Relaxed structures: Ga3PAsSb

In Ga3PAsSb, one Sb atom in 4 was replaced by Se, Sn or Te. All runs used one cell of 24 atoms, in which the atoms and the lattice relaxed.

Se substituting for Sb in Ga3PAsSb (P3m1), 1 in 4, relaxed in PBEsol (VASP):
{"group": "P3m1", "cell": {"a": 8.122, "c": 9.906}, "sites": [["As", "1b", "1/3", "2/3", 0.4308], ["As", "3d", 0.3326, 0.1663, 0.4224], ["Ga", "1a", 0, 0, 0.3459], ["Ga", "1b", "1/3", "2/3", 0.6809], ["Ga", "1c", "2/3", "1/3", 0.9722], ["Ga", "3d", 0.0016, 0.5008, 0.3499], ["Ga", "3d", 0.1663, 0.3326, 0.9802], ["Ga", "3d", 0.3313, 0.1656, 0.6717], ["P", "1c", "2/3", "1/3", 0.7359], ["P", "3d", 0.1648, 0.3296, 0.7439], ["Sb", "3d", 0.5023, 0.0046, 0.0837], ["Se", "1a", 0, 0, 0.0783]]}

Sn substituting for Sb in Ga3PAsSb (P3m1), 1 in 4, spin-polarized, relaxed in PBEsol (VASP):
{"group": "P3m1", "cell": {"a": 8.063, "c": 10.073}, "sites": [["As", "1b", "1/3", "2/3", 0.4258], ["As", "3d", 0.3335, 0.1668, 0.4288], ["Ga", "1a", 0, 0, 0.3473], ["Ga", "1b", "1/3", "2/3", 0.6699], ["Ga", "1c", "2/3", "1/3", 0.9798], ["Ga", "3d", 0.1637, 0.3275, 0.9732], ["Ga", "3d", 0.3352, 0.1676, 0.6727], ["Ga", "3d", 0.5004, 0.0009, 0.3473], ["P", "1c", "2/3", "1/3", 0.7469], ["P", "3d", 0.1672, 0.3344, 0.7414], ["Sb", "3d", 0.0031, 0.5016, 0.0834], ["Sn", "1a", 0, 0, 0.09]]}

Te substituting for Sb in Ga3PAsSb (P3m1), 1 in 4, relaxed in PBEsol (VASP):
{"group": "P3m1", "cell": {"a": 8.161, "c": 9.975}, "sites": [["As", "1b", "1/3", "2/3", 0.4283], ["As", "3d", 0.3357, 0.1678, 0.4252], ["Ga", "1a", 0, 0, 0.3604], ["Ga", "1b", "1/3", "2/3", 0.6764], ["Ga", "1c", "2/3", "1/3", 0.9738], ["Ga", "3d", 0.0018, 0.5009, 0.3495], ["Ga", "3d", 0.1725, 0.3451, 0.9748], ["Ga", "3d", 0.3331, 0.1666, 0.6729], ["P", "1c", "2/3", "1/3", 0.7393], ["P", "3d", 0.1657, 0.3315, 0.7406], ["Sb", "3d", 0.5022, 0.0044, 0.0836], ["Te", "1a", 0, 0, 0.082]]}
